Crystal record: Sr6Te2SeI6 (C2/m)

Sr6Te2SeI6 was modelled from Sr2TeBr2 (R-3m) by replacing Br by I, then replacing 33.3% of the Te by Se in an ordered pattern.

We optimised the atoms and lattice with plane-wave HSE06+D3 in VASP, keeping the symmetry. For comparison we relaxed it with r2SCAN+D3(BJ) (VASP).

Computing times, on virtual CPUs of a shared Intel Xeon server
Method | k-points | One run
HSE06+D3 (VASP) | 2×2×2 | not given
r2SCAN+D3(BJ) (VASP) | 4×4×3 | not given
rMS-RPBEl (VASP) | 4×4×3 | not given
r2SCAN (GPAW) | 4×4×3 | 16 min on 8 CPUs
One run is the wall time to compute the 15-atom cell from scratch, at fixed geometry with those k-points, plus any analysis of its bands, orbitals and charges, which differs between methods. Semilocal runs correct the energies, forces and stresses of HSE06+D3 (VASP) for a coarse k-mesh, and a single run's time leaves them out.

Spin-orbit coupling is left out of the properties listed below, though the crystal holds I and Te. The formation energy's elemental references include the I2 molecule. HSE06+D3 (VASP): In tests on layered crystals, this functional mostly had a layer's own lattice within 1%, but put the layers 2 to 3% too far apart. The HSE06+D3 k-mesh is coarse, which can put its gap about 0.05 eV off.

The crystal is monoclinic (C2/m). Its primitive cell in extended XYZ format, in Å:
15
Lattice="0.0012 8.1386 0.0008 7.0501 4.0704 0.0016 -2.352 -1.3579 -10.927" pbc="T T T"
I 4.665 2.693 -3.689
I 0 2.754 -3.686
I 2.387 6.762 -3.685
I 4.699 8.097 -7.239
I 0.033 0.019 -7.236
I 2.313 4.089 -7.24
Sr 4.699 5.339 -9.06
Sr -0.076 5.468 -9.061
Sr 2.422 1.398 -9.06
Sr 4.775 5.383 -1.863
Sr 0 5.512 -1.864
Sr 2.276 1.314 -1.865
Se 0 0 0
Te 2.351 4.07 0.001
Te 4.701 8.14 0.002

Band gap (eV): HSE06+D3 gives 3.72, r2SCAN+D3(BJ) gives 3.21
Formation energy (eV/atom): r2SCAN+D3(BJ) gives −2.178
Volume per atom (Å³): HSE06+D3 gives 41.79, r2SCAN+D3(BJ) gives 41.02

In HSE06+D3 the gap is indirect; the valence edge is mainly I p and Te p; the conduction edge is mainly Sr d. The hybrid DD-r2SCANH in the program VASP has no result, as it needs a permittivity, and no sound one was reached.

At 0 K, the machine-learned potential MACE-MPA-0+D3(BJ) finds no imaginary vibration in a supercell of 60 atoms. Its HSE06+D3 energy of mixing from Sr2TeI2 and Sr2SeI2 in the R-3m structure is +5 meV/atom.